Relaxed structures: Rh2NiAgAl12

Hydrostatic pressure was applied to Rh2NiAgAl12. The atoms and the lattice relaxed at each pressure.

Rh2NiAgAl12 (I4/mmm), relaxed in PBEsol:
{"group": "I4/mmm", "cell": {"a": 3.995, "c": 30.043}, "sites": [["Ag", "2a", 0, 0, 0], ["Al", "4e", 0, 0, 0.1265], ["Al", "4e", 0, 0, 0.3733], ["Al", "8g", 0, 0.5, 0.0585], ["Al", "8g", 0, 0.5, 0.1961], ["Ni", "2b", 0, 0, 0.5], ["Rh", "4e", 0, 0, 0.2504]]}

Rh2NiAgAl12 (I4/mmm), at 2 GPa, relaxed in PBEsol:
{"group": "I4/mmm", "cell": {"a": 3.972, "c": 29.874}, "sites": [["Ag", "2a", 0, 0, 0], ["Al", "4e", 0, 0, 0.1265], ["Al", "4e", 0, 0, 0.3733], ["Al", "8g", 0, 0.5, 0.0587], ["Al", "8g", 0, 0.5, 0.1958], ["Ni", "2b", 0, 0, 0.5], ["Rh", "4e", 0, 0, 0.2503]]}

Rh2NiAgAl12 (I4/mmm), at 4 GPa, relaxed in PBEsol:
{"group": "I4/mmm", "cell": {"a": 3.951, "c": 29.722}, "sites": [["Ag", "2a", 0, 0, 0], ["Al", "4e", 0, 0, 0.1265], ["Al", "4e", 0, 0, 0.3734], ["Al", "8g", 0, 0.5, 0.0588], ["Al", "8g", 0, 0.5, 0.1955], ["Ni", "2b", 0, 0, 0.5], ["Rh", "4e", 0, 0, 0.2503]]}

Rh2NiAgAl12 (I4/mmm), at 6 GPa, relaxed in PBEsol:
{"group": "I4/mmm", "cell": {"a": 3.931, "c": 29.582}, "sites": [["Ag", "2a", 0, 0, 0], ["Al", "4e", 0, 0, 0.1264], ["Al", "4e", 0, 0, 0.3734], ["Al", "8g", 0, 0.5, 0.0589], ["Al", "8g", 0, 0.5, 0.1952], ["Ni", "2b", 0, 0, 0.5], ["Rh", "4e", 0, 0, 0.2503]]}

Rh2NiAgAl12 (I4/mmm), at 8 GPa, relaxed in PBEsol:
{"group": "I4/mmm", "cell": {"a": 3.913, "c": 29.449}, "sites": [["Ag", "2a", 0, 0, 0], ["Al", "4e", 0, 0, 0.1264], ["Al", "4e", 0, 0, 0.3735], ["Al", "8g", 0, 0.5, 0.059], ["Al", "8g", 0, 0.5, 0.195], ["Ni", "2b", 0, 0, 0.5], ["Rh", "4e", 0, 0, 0.2503]]}
